Relaxed structures: HfO2

Films of HfO2 with (100) faces were cut to different thicknesses. Each has the bulk's composition, and bare surfaces. The in-plane lattice was held at the bulk's, and all atoms relaxed.

HfO2 (P42/nmc), relaxed in LDA:
{"group": "P4_2/nmc", "origin": 2, "cell": {"a": 3.537, "c": 5.102}, "sites": [["Hf", "2b", 0.25, 0.75, 0.75], ["O", "4d", 0.25, 0.25, 0.4537]]}

The (100) surface of HfO2 (P42/nmc), 3.5 Å film, relaxed in LDA:
6
Lattice="3.537 0 0 0 5.1023 0 0 0 14.7685" pbc="T T F"
O 0 1.364 6.453
O 0 3.738 6.453
Hf 1.769 2.551 6.902
Hf 0 0 7.867
O 1.769 1.187 8.316
O 1.769 3.916 8.316

The (100) surface of HfO2 (P42/nmc), 14.1 Å film, relaxed in LDA:
24
Lattice="3.537 0 0 0 5.1023 0 0 0 25.3797" pbc="T T F"
O 0 4.918 6.229
O 0 2.532 6.295
Hf 1.769 3.79 6.613
Hf 0 1.179 7.759
O 1.769 0.071 8.03
O 1.769 2.529 8.159
O 0 1.524 9.882
O 0 3.988 10.007
Hf 1.769 2.964 10.222
Hf 0 0.313 11.506
O 1.769 4.383 11.728
O 1.769 1.743 11.817
O 0 0.808 13.563
O 0 3.271 13.652
Hf 1.769 2.238 13.874
Hf 0 4.69 15.158
O 1.769 3.666 15.372
O 1.769 1.028 15.497
O 0 0.022 17.221
O 0 2.48 17.35
Hf 1.769 1.372 17.62
Hf 0 3.864 18.767
O 1.769 0.019 19.085
O 1.769 2.735 19.151

The (100) surface of HfO2 (P42/nmc), 19.5 Å film, relaxed in LDA:
33
Lattice="3.537 0 0 0 5.1023 0 0 0 30.6853" pbc="T T F"
O 0 4.188 6.305
O 0 1.793 6.374
Hf 1.769 3.06 6.666
Hf 0 0.445 7.86
O 1.769 4.413 8.124
O 1.769 1.79 8.204
O 0 0.88 9.943
O 0 3.39 10.109
Hf 1.769 2.393 10.197
Hf 0 4.867 11.684
O 1.769 1.213 11.8
O 1.769 3.8 11.837
O 0 0.675 13.557
Hf 1.769 2.218 13.621
O 0 3.222 13.605
O 1.769 1.133 15.343
O 1.769 3.693 15.343
Hf 0 4.746 15.343
O 0 0.675 17.128
Hf 1.769 2.218 17.064
O 0 3.222 17.081
O 1.769 3.8 18.849
O 1.769 1.213 18.886
Hf 0 4.867 19.002
Hf 1.769 2.393 20.488
O 0 3.39 20.577
O 0 0.88 20.742
O 1.769 1.79 22.482
O 1.769 4.413 22.561
Hf 0 0.445 22.826
Hf 1.769 3.06 24.019
O 0 1.793 24.312
O 0 4.188 24.38
